Relaxed structures: LiFeAs

One point defect at a time was put into LiFeAs: Li vacancy; As vacancy; Fe-on-As antisite. The perfect cell has 24 atoms. Its lattice was held, and the atoms relaxed.

A neutral Li vacancy in LiFeAs (P4/nmm), 24-atom cell, spin-polarized, relaxed in PBEsol (VASP) (doubtful):
{"group": "I4mm", "cell": {"a": 7.47, "c": 12.111}, "sites": [["As", "2a", 0, 0, 0.1396], ["As", "2a", 0, 0, 0.6333], ["As", "4b", 0, 0.5, 0.1378], ["As", "8c", 0.2471, 0.2471, 0.3632], ["Fe", "8d", 0, 0.2457, 0.7499], ["Fe", "8d", 0, 0.2513, 0.2504], ["Li", "2a", 0, 0, 0.9185], ["Li", "4b", 0, 0.5, 0.4174], ["Li", "8c", 0.2492, 0.2492, 0.5816]]}

A neutral As vacancy in LiFeAs (P4/nmm), 24-atom cell, spin-polarized, relaxed in PBEsol (VASP) (doubtful):
{"group": "I4mm", "cell": {"a": 7.47, "c": 12.111}, "sites": [["As", "2a", 0, 0, 0.6418], ["As", "4b", 0, 0.5, 0.1354], ["As", "8c", 0.2497, 0.2497, 0.865], ["Fe", "8d", 0, 0.2285, 0.2427], ["Fe", "8d", 0, 0.2531, 0.7528], ["Li", "2a", 0, 0, 0.4207], ["Li", "2a", 0, 0, 0.9287], ["Li", "4b", 0, 0.5, 0.4174], ["Li", "8c", 0.2439, 0.2439, 0.5809]]}
